Relaxed structures from a DFT study of interstitial Li in BN (P63/mmc)

They can include metastable forms and reference structures, such as a clean host or a free molecule. Learned potentials proposed many of the starting structures, and made any amorphous part.

A periodic cell (B48LiN48, charge +1), relaxed in r2SCAN+rVV10:
97
Lattice="3.7508 -6.4965 6.5286 -7.5016 0 6.5286 -5.001 -8.662 0" pbc="T T T"
Li -5.002 -8.657 0.01
N -6.246 -7.946 1.722
N -3.758 -7.945 1.723
B -2.492 -7.218 1.688
N -5 -5.776 1.744
N -2.5 -5.779 1.678
B -3.747 -5.053 1.704
B -1.247 -5.058 1.654
N -3.75 -3.613 1.682
N -1.251 -3.612 1.673
B -2.502 -2.894 1.7
B 0 -2.901 1.681
N -2.507 -1.449 1.741
N 0.001 -1.441 1.72
B -3.732 -9.396 1.789
B -5.001 -7.2 1.795
B -1.267 -0.735 1.791
N 1.244 -5.048 4.814
B -3.756 -12.265 4.869
N -5.002 -11.547 4.905
N -2.501 -11.549 4.891
B -7.502 -10.107 4.915
B -5.002 -10.104 4.925
B -2.501 -10.103 4.916
N -8.754 -9.383 4.889
N -6.253 -9.383 4.919
N -3.751 -9.383 4.921
N -1.25 -9.383 4.918
B -8.747 -7.94 4.862
B -6.251 -7.939 4.924
B -3.751 -7.939 4.934
B -1.253 -7.94 4.913
N -7.502 -7.218 4.894
N -5.001 -7.217 4.929
N -2.501 -7.217 4.923
N 0 -7.216 4.884
B -7.502 -5.774 4.886
B -5.001 -5.774 4.92
B -2.503 -5.774 4.921
B -0.008 -5.773 4.865
N -6.252 -5.052 4.897
N -3.752 -5.051 4.924
N -1.253 -5.052 4.903
B -6.249 -3.613 4.864
B -3.751 -3.609 4.915
B -1.252 -3.608 4.911
N -5.003 -2.885 4.89
N -2.502 -2.886 4.921
B -4.995 -1.448 4.871
N -6.252 -12.274 8.148
N -5 -10.11 8.146
B -6.249 -9.387 8.146
N -6.25 -7.943 8.142
N -3.751 -7.943 8.14
B -5 -7.22 8.131
B -2.5 -7.222 8.145
N -5.005 -5.776 8.141
N -2.5 -5.779 8.146
B -3.751 -5.058 8.139
B -3.759 -13.712 8.209
N -3.749 -12.275 8.19
B -7.501 -11.552 8.156
B -5.003 -11.552 8.158
B -2.502 -11.549 8.218
N -7.5 -10.108 8.165
N -2.502 -10.11 8.181
B -8.745 -9.387 8.207
B -3.751 -9.387 8.15
B -1.251 -9.389 8.191
N -8.753 -7.944 8.19
N -1.251 -7.946 8.177
B -7.499 -7.223 8.157
B -0.007 -7.22 8.212
N -7.502 -5.78 8.153
N 0.001 -5.777 8.186
B -6.254 -5.055 8.151
B -1.251 -5.054 8.155
N -6.251 -3.608 8.181
N -3.75 -3.616 8.161
B -4.995 -2.895 8.201
N -9.997 -10.112 8.26
B -7.486 -14.426 11.289
N -6.247 -13.711 11.337
N -3.752 -9.388 11.34
B -3.753 -7.959 11.289
B -5.02 -5.763 11.29
N -8.753 -13.72 11.362
B -8.754 -12.26 11.399
B -6.251 -12.265 11.38
N -7.503 -11.549 11.408
N -5.002 -11.548 11.4
B -7.505 -10.103 11.425
B -5.006 -10.109 11.38
N -6.252 -9.381 11.406
B -6.262 -7.943 11.393
N -4.997 -7.214 11.36
N -2.508 -7.214 11.363

A periodic cell (B48LiN48, charge -1), relaxed in r2SCAN+rVV10:
97
Lattice="3.7508 -6.4965 6.5286 -7.5016 0 6.5286 -5.001 -8.662 0" pbc="T T T"
B -2.496 -7.215 1.645
N -2.504 -5.78 1.636
B -1.251 -5.055 1.616
N -1.251 -3.615 1.635
B -0.001 -2.893 1.635
N -6.245 -7.944 1.695
N -3.757 -7.948 1.685
B -5.001 -7.187 1.738
N -5.001 -5.76 1.701
B -3.751 -5.04 1.667
N -3.752 -3.605 1.656
B -2.503 -2.885 1.668
N -2.505 -1.448 1.725
N 0 -1.444 1.687
B -3.734 -9.39 1.764
B -1.266 -0.722 1.779
B -8.751 -7.943 4.844
N 1.245 -5.039 4.816
B -3.753 -12.261 4.883
N -5.003 -11.543 4.914
N -2.499 -11.541 4.91
B -7.505 -10.107 4.909
B -5.003 -10.103 4.933
B -2.499 -10.1 4.933
N -8.757 -9.384 4.877
N -6.255 -9.385 4.92
N -3.751 -9.38 4.931
N -1.248 -9.374 4.934
B -6.254 -7.943 4.898
B -3.75 -7.939 4.92
B -1.25 -7.934 4.919
N -7.503 -7.222 4.877
N -5.001 -7.221 4.904
N -2.5 -7.211 4.919
N 0.002 -7.208 4.889
B -7.503 -5.782 4.874
B -5.004 -5.78 4.894
B -2.503 -5.77 4.911
B -0.005 -5.767 4.865
N -6.252 -5.061 4.879
N -3.754 -5.051 4.903
N -1.252 -5.047 4.903
B -6.253 -3.624 4.853
B -3.755 -3.611 4.896
B -1.253 -3.605 4.909
N -5.006 -2.887 4.877
N -2.504 -2.886 4.913
B -5 -1.452 4.864
Li 3.74 -6.497 6.525
N -6.248 -12.271 8.142
B -7.499 -11.552 8.145
N -7.5 -10.11 8.149
B -6.248 -9.386 8.144
N -6.252 -7.945 8.136
B -7.502 -7.222 8.134
B -5.001 -7.218 8.136
N -7.504 -5.782 8.12
N -5.003 -5.777 8.124
N -2.5 -5.77 8.136
B -6.254 -5.056 8.12
B -3.751 -5.053 8.121
B -1.248 -5.049 8.148
N -6.253 -3.615 8.14
N -3.75 -3.613 8.138
B -3.753 -13.705 8.193
N -3.746 -12.27 8.179
B -4.997 -11.547 8.161
B -2.499 -11.533 8.203
N -9.997 -10.116 8.229
N -4.998 -10.107 8.152
N -2.5 -10.096 8.176
B -8.747 -9.389 8.185
B -3.749 -9.377 8.161
B -1.249 -9.374 8.181
N -8.755 -7.948 8.161
N -3.751 -7.936 8.152
N -1.251 -7.934 8.18
B -2.499 -7.212 8.158
B -0.003 -7.213 8.213
N 0.004 -5.773 8.181
B -5 -2.894 8.168
B -7.487 -14.435 11.277
N -6.248 -13.708 11.332
B -3.752 -7.969 11.312
B -5.019 -5.766 11.283
N -8.753 -13.712 11.364
B -8.751 -12.264 11.418
B -6.25 -12.271 11.387
N -5.001 -11.552 11.399
N -7.502 -11.541 11.419
B -7.501 -10.102 11.437
B -5.002 -10.116 11.386
N -6.249 -9.376 11.416
N -3.751 -9.397 11.351
B -6.256 -7.942 11.405
N -4.996 -7.208 11.364
N -2.507 -7.212 11.358

A periodic cell (B48LiN48, charge -1, atomic moments summing to 0.8 μB), relaxed in r2SCAN+rVV10:
97
Lattice="3.7508 -6.4965 6.5286 -7.5016 0 6.5286 -5.001 -8.662 0" pbc="T T T"
B -2.497 -7.215 1.649
N -2.499 -5.776 1.638
B -1.251 -5.05 1.619
N -1.248 -3.609 1.643
N -6.244 -7.944 1.693
N -3.751 -7.947 1.689
B -5.006 -7.191 1.741
N -5.001 -5.756 1.698
B -3.754 -5.045 1.66
N -3.755 -3.606 1.653
B -2.508 -2.889 1.666
B 0.001 -2.887 1.65
N -2.514 -1.452 1.715
N 0.005 -1.44 1.702
B -3.731 -9.391 1.768
B -1.275 -0.727 1.762
N 1.238 -5.042 4.813
B -3.758 -12.265 4.873
N -5.007 -11.547 4.908
N -2.506 -11.544 4.898
B -7.504 -10.102 4.898
B -5.005 -10.105 4.92
B -2.505 -10.104 4.925
N -8.753 -9.379 4.874
N -6.254 -9.381 4.915
N -3.755 -9.382 4.928
N -1.253 -9.383 4.929
B -8.747 -7.934 4.853
B -6.251 -7.937 4.904
B -3.748 -7.94 4.922
B -1.254 -7.943 4.919
N -7.498 -7.218 4.884
N -4.998 -7.221 4.915
N -2.499 -7.215 4.923
N -0.004 -7.214 4.891
B -7.497 -5.776 4.878
B -5.001 -5.777 4.901
B -2.505 -5.773 4.912
B -0.008 -5.773 4.869
N -6.246 -5.055 4.886
N -1.254 -5.052 4.904
N -3.753 -5.048 4.909
B -6.252 -3.616 4.858
B -3.753 -3.607 4.895
B -1.255 -3.609 4.904
N -5.003 -2.882 4.873
N -2.504 -2.883 4.908
B -4.998 -1.442 4.858
Li 3.744 -6.497 6.526
N -6.25 -12.273 8.147
N -5.001 -10.11 8.146
B -6.247 -9.381 8.143
N -6.252 -7.939 8.132
N -3.752 -7.938 8.141
B -7.5 -7.215 8.134
B -5.002 -7.218 8.133
N -7.499 -5.775 8.124
N -5.001 -5.776 8.126
N -2.5 -5.771 8.14
B -6.248 -5.05 8.128
B -3.751 -5.052 8.134
N -3.745 -3.61 8.145
B -3.754 -13.715 8.196
N -3.748 -12.274 8.182
B -4.998 -11.552 8.159
B -7.498 -11.547 8.15
B -2.501 -11.538 8.195
N -9.99 -10.114 8.238
N -7.496 -10.104 8.15
N -2.507 -10.099 8.168
B -8.743 -9.384 8.184
B -3.754 -9.381 8.154
B -1.255 -9.381 8.176
N -8.75 -7.943 8.161
N -1.258 -7.94 8.171
B -2.502 -7.215 8.151
B -0.009 -7.223 8.202
N 0.002 -5.778 8.182
B -1.248 -5.054 8.157
N -6.248 -3.61 8.154
B -4.994 -2.892 8.179
B -7.479 -14.429 11.292
N -6.242 -13.704 11.34
B -3.746 -7.966 11.312
B -5.021 -5.767 11.283
N -8.758 -13.715 11.35
B -8.755 -12.268 11.402
B -6.246 -12.266 11.387
N -4.997 -11.552 11.4
N -7.506 -11.548 11.411
B -7.5 -10.106 11.434
B -4.998 -10.114 11.393
N -6.252 -9.38 11.415
N -3.752 -9.4 11.355
B -6.256 -7.942 11.404
N -5.002 -7.211 11.363
N -2.507 -7.213 11.361

A periodic cell (B48LiN48, atomic moments summing to 0.4 μB), relaxed in r2SCAN+rVV10:
97
Lattice="3.7508 -6.4965 6.5286 -7.5016 0 6.5286 -5.001 -8.662 0" pbc="T T T"
Li -5.002 -8.659 0.011
B -1.25 -5.057 1.644
N -3.755 -7.951 1.714
N -6.247 -7.947 1.718
B -2.494 -7.219 1.677
N -5.002 -5.768 1.732
N -2.501 -5.782 1.667
B -3.752 -5.049 1.695
N -3.753 -3.611 1.678
N -1.25 -3.615 1.663
B -2.505 -2.892 1.693
B 0 -2.897 1.668
N -2.508 -1.452 1.739
N 0 -1.443 1.71
B -3.732 -9.396 1.783
B -5.003 -7.196 1.781
B -1.27 -0.729 1.791
N 1.242 -5.045 4.82
B -3.755 -12.264 4.879
N -5.003 -11.546 4.914
N -2.501 -11.547 4.903
B -7.503 -10.106 4.915
B -5.003 -10.104 4.935
B -2.501 -10.102 4.928
N -8.754 -9.382 4.885
N -6.253 -9.384 4.927
N -3.752 -9.381 4.932
N -1.251 -9.38 4.928
B -8.747 -7.94 4.859
B -6.252 -7.941 4.921
B -3.752 -7.938 4.937
B -1.253 -7.938 4.921
N -7.501 -7.219 4.892
N -5.002 -7.219 4.925
N -2.502 -7.215 4.929
N -0.001 -7.214 4.891
B -7.502 -5.777 4.883
B -5.004 -5.776 4.914
B -2.504 -5.772 4.924
B -0.008 -5.771 4.871
N -6.252 -5.056 4.892
N -3.753 -5.051 4.92
N -1.253 -5.049 4.909
B -6.252 -3.618 4.861
B -3.753 -3.609 4.91
B -1.254 -3.606 4.915
N -5.004 -2.885 4.885
N -2.503 -2.885 4.922
B -4.996 -1.449 4.868
N -6.249 -12.275 8.15
B -6.248 -9.389 8.147
N -6.251 -7.946 8.14
N -3.752 -7.942 8.144
B -5.001 -7.222 8.132
N -7.502 -5.78 8.145
N -5.001 -5.779 8.136
N -2.5 -5.778 8.143
B -6.252 -5.058 8.144
B -3.749 -5.057 8.134
B -3.757 -13.713 8.209
N -3.749 -12.276 8.191
B -7.499 -11.554 8.155
B -4.999 -11.552 8.163
B -2.501 -11.543 8.216
N -7.5 -10.111 8.162
N -4.999 -10.11 8.151
N -2.501 -10.105 8.183
B -8.745 -9.389 8.201
B -3.749 -9.384 8.157
B -1.251 -9.384 8.193
N -8.752 -7.946 8.183
N -1.251 -7.942 8.181
B -7.499 -7.223 8.151
B -2.5 -7.221 8.15
B -0.005 -7.22 8.216
N 0 -5.778 8.189
B -1.251 -5.054 8.156
N -6.252 -3.614 8.17
N -3.749 -3.615 8.156
B -4.997 -2.897 8.193
N -9.994 -10.116 8.254
B -7.483 -14.431 11.287
N -6.245 -13.709 11.339
N -3.751 -9.393 11.348
B -3.75 -7.964 11.3
B -5.021 -5.765 11.294
N -8.754 -13.717 11.369
B -8.753 -12.263 11.409
B -6.248 -12.269 11.384
N -7.503 -11.546 11.414
N -5 -11.549 11.399
B -7.503 -10.103 11.432
B -5.001 -10.112 11.384
N -6.251 -9.379 11.412
B -6.26 -7.942 11.4
N -4.998 -7.21 11.365
N -2.506 -7.213 11.362

A periodic cell (B48LiN48, charge +1), relaxed in r2SCAN+rVV10:
97
Lattice="3.7508 -6.4965 6.5286 -7.5016 0 6.5286 -5.001 -8.662 0" pbc="T T T"
B -3.741 -9.392 1.64
N -6.241 -7.948 1.63
N -3.74 -7.949 1.641
B -4.99 -7.226 1.63
B -2.492 -7.224 1.65
N -4.99 -5.784 1.647
N -2.49 -5.783 1.639
B -3.739 -5.06 1.642
B -1.242 -5.06 1.644
N -3.74 -3.617 1.645
N -1.238 -3.618 1.631
B -2.488 -2.896 1.63
B 0.011 -2.896 1.637
N -2.488 -1.452 1.629
N 0.011 -1.452 1.633
B -1.239 -0.73 1.621
N -5.012 -11.551 4.801
B -5.01 -10.123 4.759
N -6.256 -9.374 4.845
N -3.768 -9.378 4.85
B -6.28 -7.919 4.769
B -3.743 -7.925 4.79
N -7.519 -7.21 4.823
N -5.012 -7.217 4.845
B -3.759 -12.273 4.87
N -2.513 -11.545 4.906
B -7.523 -10.105 4.87
B -2.503 -10.108 4.895
N -8.762 -9.379 4.893
N -1.263 -9.38 4.928
B -8.771 -7.935 4.877
B -1.256 -7.937 4.906
N -2.506 -7.211 4.855
N -0.011 -7.213 4.927
B -7.516 -5.765 4.889
B -5.014 -5.758 4.887
B -2.51 -5.766 4.882
B -0.011 -5.77 4.909
N -6.263 -5.049 4.911
N -3.762 -5.048 4.901
N -1.262 -5.048 4.89
N 1.239 -5.049 4.913
B -6.263 -3.602 4.938
B -3.766 -3.603 4.908
B -1.266 -3.609 4.854
N -5.012 -2.883 4.932
N -2.512 -2.881 4.878
B -5.015 -1.44 4.927
Li -5.05 -8.706 6.555
B -3.739 -13.721 8.166
N -6.242 -12.283 8.227
N -3.742 -12.274 8.194
B -4.994 -11.571 8.227
B -2.485 -11.561 8.212
N -9.993 -10.115 8.205
B -8.749 -9.392 8.248
B -1.235 -9.392 8.214
N -1.236 -7.951 8.196
N -8.742 -7.949 8.214
B -7.504 -7.219 8.232
B -2.477 -7.226 8.227
B 0.016 -7.225 8.17
N -7.49 -5.783 8.201
N -2.494 -5.786 8.209
N 0.013 -5.782 8.167
B -6.243 -5.056 8.221
B -3.738 -5.055 8.235
B -1.238 -5.067 8.197
N -6.24 -3.617 8.19
N -3.737 -3.615 8.226
B -4.99 -2.896 8.208
B -7.491 -11.559 8.261
N -7.495 -10.113 8.319
N -4.989 -10.111 8.259
N -2.487 -10.116 8.273
B -3.72 -9.403 8.327
N -6.242 -7.954 8.269
N -3.743 -7.958 8.27
B -4.994 -7.206 8.328
N -4.989 -5.778 8.27
B -6.257 -9.403 8.355
N -6.264 -13.71 11.45
B -7.515 -14.432 11.469
N -8.764 -13.71 11.473
B -8.761 -12.269 11.465
B -6.263 -12.267 11.463
N -7.513 -11.545 11.476
N -5.012 -11.543 11.457
B -7.512 -10.104 11.476
B -5.012 -10.101 11.479
N -6.263 -9.379 11.476
N -3.761 -9.379 11.475
B -6.263 -7.936 11.48
B -3.762 -7.935 11.483
N -5.013 -7.215 11.479
N -2.512 -7.214 11.471
B -5.012 -5.771 11.47

A periodic cell (B100LiN100, charge +1), relaxed in r2SCAN+rVV10:
201
Lattice="12.5026 0 0 6.2513 10.8276 0 0 0 13.0573" pbc="T T T"
Li 12.502 0.003 0.006
N 6.252 0.719 1.642
B 5.005 1.443 1.646
B 7.5 1.443 1.646
N 5.001 2.885 1.637
N 7.502 2.885 1.636
B 3.754 3.609 1.647
B 6.252 3.607 1.635
B 8.749 3.609 1.646
N 3.75 5.051 1.642
N 6.252 5.051 1.636
N 8.753 5.051 1.641
B 5.001 5.769 1.646
B 7.502 5.769 1.645
B 10.003 5.773 1.648
B 15.004 5.773 1.649
N 12.503 7.216 1.649
B 12.503 10.103 1.648
N 1.246 0.717 1.713
N 3.751 0.72 1.664
N 8.754 0.72 1.664
N 11.257 0.716 1.712
B 2.512 1.447 1.682
B 9.992 1.448 1.682
N 2.5 2.884 1.666
N 10.003 2.885 1.665
N 12.504 2.89 1.739
B 11.249 3.613 1.69
B 13.758 3.614 1.69
N 11.253 5.051 1.656
N 13.754 5.051 1.655
B 12.503 5.774 1.656
N 5.002 7.217 1.664
N 7.501 7.218 1.663
N 10.003 7.216 1.654
N 15.004 7.217 1.655
B 6.251 7.926 1.681
B 8.755 7.931 1.687
B 11.254 7.937 1.655
B 13.752 7.937 1.655
B 16.251 7.932 1.688
N 6.253 9.387 1.711
N 8.757 9.379 1.734
N 11.253 9.382 1.654
N 13.753 9.382 1.655
N 16.249 9.38 1.736
B 10.009 10.104 1.688
B 14.996 10.104 1.689
B 12.502 1.462 1.79
B 7.521 10.094 1.786
B 17.486 10.092 1.787
B 1.252 0.722 4.926
B 3.752 0.721 4.916
B 6.252 0.722 4.909
B 8.751 0.721 4.916
B 11.251 0.722 4.926
N 2.5 1.443 4.916
N 5.001 1.443 4.907
N 7.502 1.443 4.907
N 10.002 1.443 4.915
N 12.503 1.443 4.919
B 2.501 2.888 4.916
B 5.001 2.887 4.907
B 7.501 2.887 4.907
B 10.002 2.888 4.916
B 12.503 2.89 4.921
N 3.751 3.609 4.908
N 6.251 3.609 4.904
N 8.752 3.609 4.908
N 11.252 3.609 4.915
N 13.753 3.609 4.915
B 3.751 5.053 4.909
B 6.251 5.052 4.907
B 8.752 5.053 4.909
B 11.252 5.054 4.913
B 13.753 5.054 4.913
N 5.001 5.774 4.907
N 7.502 5.774 4.907
N 10.002 5.774 4.909
N 12.503 5.774 4.91
N 15.003 5.774 4.909
B 5 7.217 4.915
B 7.502 7.217 4.915
B 10.003 7.217 4.913
B 12.503 7.218 4.91
B 15.002 7.217 4.913
N 6.251 7.94 4.915
N 8.752 7.939 4.915
N 11.252 7.94 4.91
N 13.753 7.94 4.91
N 16.253 7.939 4.915
B 6.251 9.382 4.926
B 8.754 9.382 4.921
B 11.254 9.383 4.913
B 13.752 9.383 4.913
B 16.251 9.382 4.921
N 7.502 10.105 4.919
N 10.002 10.105 4.915
N 12.503 10.105 4.909
N 15.003 10.105 4.915
N 17.503 10.105 4.919
N 1.25 0.722 8.148
N 11.252 0.722 8.148
B 2.502 1.445 8.145
B 9.999 1.445 8.146
B 12.502 1.446 8.14
B 6.251 7.938 8.145
B 8.752 7.939 8.15
N 6.251 9.384 8.147
B 7.503 10.105 8.14
B 10.003 10.106 8.15
B 17.502 10.105 8.14
N 3.751 0.722 8.151
N 6.251 0.722 8.156
N 8.751 0.722 8.151
B 5.002 1.445 8.152
B 7.5 1.445 8.152
N 2.5 2.888 8.151
N 5.001 2.888 8.156
N 7.501 2.888 8.156
N 10.002 2.888 8.151
N 12.502 2.888 8.151
B 3.752 3.61 8.152
B 6.251 3.61 8.155
B 8.751 3.61 8.152
B 11.251 3.611 8.15
B 13.753 3.611 8.15
N 3.75 5.053 8.156
N 6.251 5.053 8.156
N 8.752 5.053 8.156
N 11.252 5.053 8.158
N 13.753 5.053 8.158
B 5.001 5.774 8.152
B 7.501 5.774 8.152
B 10.002 5.775 8.156
B 12.502 5.776 8.158
B 15.003 5.775 8.156
N 5.001 7.219 8.151
N 7.502 7.219 8.151
N 10.002 7.219 8.158
N 12.502 7.219 8.161
N 15.003 7.219 8.158
B 11.252 7.94 8.158
B 13.752 7.94 8.158
B 16.252 7.939 8.15
N 8.752 9.384 8.15
N 11.252 9.384 8.158
N 13.753 9.384 8.158
N 16.253 9.384 8.15
B 12.502 10.106 8.156
B 15.001 10.106 8.15
B 1.268 0.734 11.282
B 11.233 0.734 11.283
N 2.504 1.448 11.332
N 9.997 1.448 11.333
N 6.25 7.937 11.332
B 6.25 9.365 11.282
B 3.757 0.724 11.379
B 6.25 0.724 11.418
B 8.744 0.724 11.379
N 5 1.446 11.412
N 7.5 1.445 11.412
N 12.501 1.44 11.359
B 2.503 2.896 11.379
B 5.001 2.89 11.411
B 7.499 2.89 11.412
B 9.998 2.896 11.38
B 12.502 2.901 11.388
N 3.75 3.611 11.412
N 6.25 3.611 11.418
N 8.751 3.611 11.412
N 11.252 3.61 11.405
N 13.751 3.61 11.404
B 3.75 5.055 11.418
B 6.25 5.053 11.411
B 8.75 5.055 11.418
B 11.251 5.059 11.422
B 13.752 5.058 11.422
N 5 5.777 11.412
N 7.5 5.777 11.412
N 10 5.776 11.426
N 12.502 5.776 11.431
N 15.003 5.776 11.425
B 4.996 7.215 11.379
B 7.505 7.215 11.38
B 10.004 7.219 11.422
B 12.502 7.221 11.431
B 14.999 7.219 11.421
N 8.75 7.944 11.404
N 11.251 7.943 11.43
N 13.752 7.942 11.43
N 16.253 7.944 11.404
B 8.761 9.38 11.388
B 11.254 9.385 11.421
B 13.749 9.384 11.421
B 16.242 9.38 11.387
N 7.495 10.111 11.359
N 10 10.108 11.404
N 12.502 10.109 11.425
N 15.003 10.108 11.404
N 17.508 10.111 11.358

A periodic cell (B48LiN48, charge +1), relaxed in HSE06:
97
Lattice="3.7508 -6.4965 6.5286 -7.5016 0 6.5286 -5.001 -8.662 0" pbc="T T T"
Li -5.001 -8.659 0.01
N -6.244 -7.946 1.706
N -3.755 -7.948 1.709
B -2.49 -7.216 1.68
N -5.004 -5.771 1.733
N -2.502 -5.779 1.671
B -3.748 -5.052 1.696
B -1.249 -5.057 1.652
N -3.751 -3.613 1.676
N -1.247 -3.611 1.667
B -2.502 -2.897 1.693
B 0.003 -2.9 1.674
N -2.503 -1.452 1.73
N -0.001 -1.439 1.705
B -3.732 -9.399 1.778
B -4.998 -7.199 1.782
B -1.268 -0.734 1.78
N 1.243 -5.049 4.822
B -3.754 -12.265 4.873
N -5.002 -11.548 4.905
N -2.5 -11.549 4.894
B -7.501 -10.106 4.915
B -5.003 -10.105 4.924
B -2.502 -10.103 4.916
N -8.754 -9.382 4.892
N -6.252 -9.382 4.919
N -3.752 -9.383 4.921
N -1.251 -9.382 4.918
B -8.747 -7.939 4.868
B -6.252 -7.939 4.921
B -3.751 -7.939 4.931
B -1.254 -7.939 4.913
N -7.502 -7.216 4.897
N -5.002 -7.217 4.925
N -2.502 -7.217 4.923
N 0 -7.218 4.888
B -7.503 -5.773 4.888
B -5.002 -5.773 4.921
B -2.502 -5.773 4.92
B -0.008 -5.775 4.869
N -6.253 -5.052 4.898
N -3.752 -5.052 4.923
N -1.251 -5.052 4.904
B -6.249 -3.613 4.868
B -3.75 -3.61 4.914
B -1.252 -3.608 4.911
N -5.003 -2.886 4.892
N -2.501 -2.886 4.92
B -4.992 -1.449 4.876
N -5.001 -10.108 8.148
B -6.252 -9.388 8.149
N -6.255 -7.945 8.146
N -3.752 -7.944 8.145
B -5.004 -7.225 8.136
B -2.502 -7.222 8.148
N -4.995 -5.78 8.146
N -2.501 -5.779 8.15
B -3.749 -5.052 8.144
B -3.76 -13.715 8.202
N -6.249 -12.275 8.151
N -3.751 -12.278 8.185
B -7.499 -11.553 8.158
B -5.002 -11.55 8.159
B -2.507 -11.546 8.211
N -7.502 -10.11 8.166
N -2.499 -10.107 8.178
B -8.745 -9.386 8.203
B -3.751 -9.388 8.153
B -1.25 -9.384 8.188
N -8.752 -7.943 8.186
N -1.251 -7.941 8.177
B -7.5 -7.218 8.158
B -0.003 -7.222 8.207
N -7.502 -5.774 8.155
N 0 -5.779 8.182
B -6.247 -5.063 8.154
B -1.252 -5.054 8.157
N -6.254 -3.617 8.179
N -3.752 -3.609 8.164
B -5.002 -2.896 8.198
N -9.996 -10.112 8.252
B -7.485 -14.426 11.3
N -6.248 -13.712 11.347
N -3.751 -9.387 11.348
B -3.752 -7.959 11.3
B -5.022 -5.763 11.3
N -8.753 -13.721 11.374
B -8.753 -12.26 11.4
B -6.251 -12.266 11.385
N -7.503 -11.549 11.411
N -5.004 -11.547 11.404
B -7.506 -10.103 11.425
B -5.005 -10.107 11.385
N -6.253 -9.382 11.409
B -6.262 -7.944 11.397
N -4.996 -7.213 11.37
N -2.506 -7.214 11.374

A periodic cell (B48LiN48, net moment 1 μB), relaxed in HSE06:
97
Lattice="3.7508 -6.4965 6.5286 -7.5016 0 6.5286 -5.001 -8.662 0" pbc="T T T"
Li -5.002 -8.659 0.011
B -1.25 -5.061 1.636
N -3.756 -7.951 1.698
N -6.247 -7.948 1.705
B -2.494 -7.219 1.665
N -5.001 -5.764 1.72
N -2.502 -5.783 1.657
B -3.753 -5.046 1.684
N -3.752 -3.609 1.672
N -1.251 -3.618 1.654
B -2.505 -2.89 1.683
B -0.001 -2.901 1.655
N -2.508 -1.451 1.726
N 0.001 -1.448 1.693
B -3.734 -9.396 1.764
B -5.006 -7.193 1.763
B -1.27 -0.729 1.773
N 1.244 -5.044 4.83
B -3.754 -12.262 4.886
N -5.002 -11.545 4.916
N -2.501 -11.545 4.908
B -7.505 -10.107 4.911
B -5.004 -10.103 4.933
B -2.5 -10.1 4.93
N -8.756 -9.384 4.889
N -6.254 -9.386 4.929
N -3.752 -9.381 4.933
N -1.251 -9.377 4.93
B -8.749 -7.941 4.864
B -6.254 -7.943 4.916
B -3.752 -7.937 4.935
B -1.252 -7.935 4.924
N -7.502 -7.222 4.895
N -5.002 -7.221 4.927
N -2.502 -7.214 4.93
N 0 -7.212 4.897
B -7.503 -5.78 4.884
B -5.004 -5.778 4.909
B -2.505 -5.771 4.922
B -0.007 -5.769 4.878
N -6.253 -5.059 4.895
N -3.754 -5.052 4.92
N -1.253 -5.049 4.91
B -6.254 -3.621 4.865
B -3.755 -3.609 4.907
B -1.253 -3.605 4.915
N -5.006 -2.887 4.888
N -2.503 -2.887 4.922
B -4.998 -1.45 4.871
B -6.248 -9.39 8.149
N -6.252 -7.946 8.141
N -3.75 -7.94 8.144
B -7.502 -7.227 8.149
B -5 -7.224 8.136
N -7.502 -5.784 8.144
N -5.002 -5.781 8.138
N -2.498 -5.772 8.143
B -6.253 -5.061 8.143
B -3.75 -5.059 8.138
B -3.754 -13.709 8.206
N -6.25 -12.275 8.151
N -3.748 -12.272 8.187
B -7.5 -11.556 8.156
B -4.999 -11.552 8.167
B -2.499 -11.54 8.211
N -9.997 -10.116 8.243
N -7.499 -10.112 8.162
N -4.999 -10.109 8.152
N -2.5 -10.101 8.18
B -8.746 -9.393 8.195
B -3.749 -9.384 8.164
B -1.25 -9.38 8.191
N -8.754 -7.95 8.177
N -1.253 -7.938 8.179
B -2.5 -7.216 8.155
B -0.005 -7.221 8.211
N 0.006 -5.778 8.185
B -1.245 -5.055 8.161
N -6.251 -3.616 8.165
N -3.75 -3.616 8.156
B -4.999 -2.898 8.187
B -7.481 -14.433 11.305
N -6.245 -13.708 11.35
B -3.747 -7.967 11.315
B -5.019 -5.764 11.313
N -8.753 -13.715 11.385
B -8.752 -12.261 11.421
B -6.248 -12.269 11.394
N -5 -11.551 11.405
N -7.503 -11.543 11.422
B -7.503 -10.1 11.44
B -5 -10.114 11.394
N -6.251 -9.377 11.42
N -3.751 -9.396 11.357
B -6.258 -7.94 11.412
N -4.997 -7.209 11.38
N -2.507 -7.213 11.373
